Relaxed structures: Hf2ZrGeO8

Biaxial strain was applied to Hf2ZrGeO8 in the (001) plane. Positive strain is tensile. Indices refer to the conventional cell of the ordered crystal (P2/m). The atoms and the rest of the lattice relaxed, so that the only stress is the imposed one.

Hf2ZrGeO8 (P2/m), relaxed in r2SCAN (VASP):
{"group": "P2/m", "cell": {"a": 4.718, "b": 3.158, "c": 9.477, "beta": 90.88}, "sites": [["Ge", "1h", 0.5, 0.5, 0.5], ["Hf", "2m", 0.004, 0, 0.2635], ["O", "2m", 0.2994, 0, 0.1007], ["O", "2m", 0.3162, 0, 0.59], ["O", "2n", 0.1884, 0.5, 0.8366], ["O", "2n", 0.2172, 0.5, 0.3622], ["Zr", "1e", 0.5, 0.5, 0]]}

Hf2ZrGeO8 (P2/m), -0.5% biaxial strain in the (001) plane, relaxed in r2SCAN (VASP):
{"group": "P2/m", "cell": {"a": 4.695, "b": 3.142, "c": 9.533, "beta": 90.84}, "sites": [["Ge", "1h", 0.5, 0.5, 0.5], ["Hf", "2m", 0.0037, 0, 0.2635], ["O", "2m", 0.2975, 0, 0.1002], ["O", "2m", 0.3151, 0, 0.5893], ["O", "2n", 0.1908, 0.5, 0.836], ["O", "2n", 0.218, 0.5, 0.3618], ["Zr", "1e", 0.5, 0.5, 0]]}

Hf2ZrGeO8 (P2/m), -0.5% biaxial strain in the (001) plane, relaxed in PBEsol (VASP):
{"group": "P2/m", "cell": {"a": 4.693, "b": 3.136, "c": 9.523, "beta": 90.81}, "sites": [["Ge", "1h", 0.5, 0.5, 0.5], ["Hf", "2m", 0.0034, 0, 0.2627], ["O", "2m", 0.2972, 0, 0.0995], ["O", "2m", 0.3149, 0, 0.5899], ["O", "2n", 0.1917, 0.5, 0.8365], ["O", "2n", 0.2169, 0.5, 0.3612], ["Zr", "1e", 0.5, 0.5, 0]]}

Hf2ZrGeO8 (P2/m), -1% biaxial strain in the (001) plane, relaxed in r2SCAN (VASP):
{"group": "P2/m", "cell": {"a": 4.672, "b": 3.126, "c": 9.59, "beta": 90.8}, "sites": [["Ge", "1h", 0.5, 0.5, 0.5], ["Hf", "2m", 0.0034, 0, 0.2635], ["O", "2m", 0.2951, 0, 0.0996], ["O", "2m", 0.3136, 0, 0.5884], ["O", "2n", 0.1936, 0.5, 0.8353], ["O", "2n", 0.2192, 0.5, 0.3612], ["Zr", "1e", 0.5, 0.5, 0]]}

Hf2ZrGeO8 (P2/m), -1% biaxial strain in the (001) plane, relaxed in PBEsol (VASP):
{"group": "P2/m", "cell": {"a": 4.67, "b": 3.12, "c": 9.581, "beta": 90.77}, "sites": [["Ge", "1h", 0.5, 0.5, 0.5], ["Hf", "2m", 0.0031, 0, 0.2627], ["O", "2m", 0.2945, 0, 0.0987], ["O", "2m", 0.313, 0, 0.5888], ["O", "2n", 0.1947, 0.5, 0.8357], ["O", "2n", 0.2184, 0.5, 0.3605], ["Zr", "1e", 0.5, 0.5, 0]]}

Hf2ZrGeO8 (P2/m), -1.5% biaxial strain in the (001) plane, relaxed in r2SCAN (VASP):
{"group": "P2/m", "cell": {"a": 4.648, "b": 3.11, "c": 9.647, "beta": 90.75}, "sites": [["Ge", "1h", 0.5, 0.5, 0.5], ["Hf", "2m", 0.0031, 0, 0.2635], ["O", "2m", 0.2927, 0, 0.099], ["O", "2m", 0.312, 0, 0.5875], ["O", "2n", 0.1964, 0.5, 0.8346], ["O", "2n", 0.2203, 0.5, 0.3607], ["Zr", "1e", 0.5, 0.5, 0]]}

Hf2ZrGeO8 (P2/m), -1.5% biaxial strain in the (001) plane, relaxed in PBEsol (VASP):
{"group": "P2/m", "cell": {"a": 4.646, "b": 3.105, "c": 9.639, "beta": 90.72}, "sites": [["Ge", "1h", 0.5, 0.5, 0.5], ["Hf", "2m", 0.0028, 0, 0.2627], ["O", "2m", 0.2923, 0, 0.0983], ["O", "2m", 0.3117, 0, 0.588], ["O", "2n", 0.1975, 0.5, 0.8351], ["O", "2n", 0.2193, 0.5, 0.3601], ["Zr", "1e", 0.5, 0.5, 0]]}

Hf2ZrGeO8 (P2/m), -1.5% biaxial strain in the (001) plane, other dimensions held, relaxed in r2SCAN (VASP):
{"group": "P2/m", "cell": {"a": 4.648, "b": 3.11, "c": 9.477, "beta": 90.86}, "sites": [["Ge", "1h", 0.5, 0.5, 0.5], ["Hf", "2m", 0.0033, 0, 0.2635], ["O", "2m", 0.2928, 0, 0.0991], ["O", "2m", 0.3138, 0, 0.5884], ["O", "2n", 0.1956, 0.5, 0.8351], ["O", "2n", 0.2199, 0.5, 0.3612], ["Zr", "1e", 0.5, 0.5, 0]]}

Hf2ZrGeO8 (P2/m), -1.5% biaxial strain in the (001) plane, other dimensions held, relaxed in PBEsol (VASP):
{"group": "P2/m", "cell": {"a": 4.646, "b": 3.105, "c": 9.464, "beta": 90.84}, "sites": [["Ge", "1h", 0.5, 0.5, 0.5], ["Hf", "2m", 0.0031, 0, 0.2628], ["O", "2m", 0.2919, 0, 0.0982], ["O", "2m", 0.3133, 0, 0.5887], ["O", "2n", 0.1971, 0.5, 0.8352], ["O", "2n", 0.2194, 0.5, 0.3604], ["Zr", "1e", 0.5, 0.5, 0]]}
